Magnetic moments of Zn2CrAs2O9 (P1)

The starting structure is that of Zn2VP2O9 (I4cm), with V replaced by Cr, and P replaced by As.

Method
VASP relaxed the atoms and the lattice in PBE+U, with PBE PAW potentials (O, Cr_pv, Zn, As), a 520 eV cutoff, Gaussian smearing of 0.05 eV, U = 3.7 eV on Cr d and 4×4×4 k-points along the computed cell's own vectors. r2SCAN was run once at that geometry, with no U, from the same starting spins. Its potential for Cr has the 3p shell in the core. The spins are collinear and spin–orbit coupling is left out, so no moment has an orbital part. An atom's moment is the part within a sphere round it, so the atoms' moments needn't add up to the cell's. In a test, such moments on V to Ni lay typically 0.2 to 0.4 μB from measured ordered moments. In a test, a search of spin orders like the one below ended with antiparallel spins for three in four known antiferromagnets, and with parallel ones for seven in eight ferromagnets.

Computing times, on virtual CPUs of a shared Intel Xeon server
Method | k-points | Work | Runs | Total CPU time
PBE+U (VASP) | 4×4×4 | 1 cell of 28 atoms, relaxed | 16 | 22 h
r2SCAN (VASP) | 4×4×4 | 1 cell of 28 atoms, fixed geometry | 1 | 4.1 h
A total includes any relaxation, mostly from another method's geometry, and further runs for band edges, spin states, other properties or references, whose cells and meshes can differ.

The relaxed crystal lies within 0.1 Å of the higher symmetry Cc. In a test of crystals so near a higher symmetry, about one in twenty had stopped over 1 meV per atom short of its minimum. The PBE+U formation energy is against the pure elements, each relaxed by the same method but with no U on Cr. It includes the fitted corrections of Wang et al. (2021) that the Materials Project uses: −0.687 eV for each O and −1.999 eV for each Cr. In a test on known compounds, such values lay typically 0.05 eV per atom from measured enthalpies, and over 0.18 in one case of ten. It doesn't show whether the crystal is stable against other compounds.

Structure
The crystal is triclinic (P1). Its 28-atom cell in JSON:
{"lattice_angstrom": [[-4.6464, 4.5894, 4.8687], [4.6414, -4.5618, 4.8375], [4.6467, 4.5621, -4.8424]], "species": ["O", "O", "O", "O", "O", "O", "O", "O", "O", "O", "O", "O", "O", "O", "O", "O", "O", "O", "Cr", "Cr", "Zn", "Zn", "Zn", "Zn", "As", "As", "As", "As"], "fractional": [[0.0522, 0.0556, 0.9997], [0.6608, 0.1565, 0.2989], [0.7222, 0.6702, 0.7084], [0.5333, 0.475, 0.3071], [0.4609, 0.1693, 0.9495], [0.5515, 0.5528, 0.9968], [0.1664, 0.2239, 0.6927], [0.6792, 0.9058, 0.5066], [0.1623, 0.8621, 0.5039], [0.9606, 0.0108, 0.2914], [0.894, 0.407, 0.2161], [0.0328, 0.7257, 0.058], [0.2216, 0.5133, 0.0518], [0.8576, 0.3596, 0.7048], [0.6669, 0.9741, 0.9422], [0.3571, 0.651, 0.4976], [0.3937, 0.1806, 0.4876], [0.1808, 0.6747, 0.7757], [0.3844, 0.3844, 0.0002], [0.8848, 0.8844, 0.0001], [0.8574, 0.12, 0.5056], [0.119, 0.6211, 0.2657], [0.3579, 0.8513, 0.7367], [0.6191, 0.3528, 0.497], [0.0796, 0.5764, 0.8856], [0.5793, 0.6938, 0.5031], [0.1913, 0.0777, 0.4962], [0.6912, 0.1949, 0.1137]]}

Spin moments in μB, in the same order of atoms:
PBE+U: −0.20 0.00 −0.02 −0.01 −0.02 −0.20 −0.01 0.00 0.00 −0.02 0.00 −0.01 −0.02 0.00 −0.01 0.00 0.00 0.00 2.20 2.19 0.00 0.00 0.00 0.00 0.01 0.01 0.01 0.01
r2SCAN: −0.14 0.00 −0.01 0.00 −0.01 −0.14 0.00 0.00 0.00 −0.01 0.00 0.00 −0.01 0.00 0.00 0.00 0.00 0.00 2.07 2.07 0.00 0.00 0.00 0.00 0.01 0.01 0.01 0.01

Results
Property | Method and value
Net spin moment of the 28-atom cell | PBE+U gives 4.00 μB, r2SCAN gives 4.00 μB
Formation energy | PBE+U gives −1.719 eV/atom
Volume | PBE+U gives 14.73 Å³ per atom

In PBE+U the state given has parallel spins, and a gap at the computed k-points. Its spins started with sizes of 4 μB on Cr. The crystal was first relaxed from a start with parallel spins, and one other pattern of signs was then tried at that geometry. The first state was taken further. The other had antiparallel spins that cancel, and lay 45 meV per atom of Cr above it. An order that wasn't tried may lie lower. While the symmetry was kept, the lowest of these states had partly filled d levels and no gap. So it was relaxed again with no symmetry, which lets the d orbitals fill otherwise. That lowered it by 13 meV per atom, and gave the structure and values here. The orders weren't compared again. Any distortions of under 0.02 Å were then averaged out. The crystal started in the space group I4cm and ended in P1. That change may belong to this one state at 0 K, and need not be seen in a sample.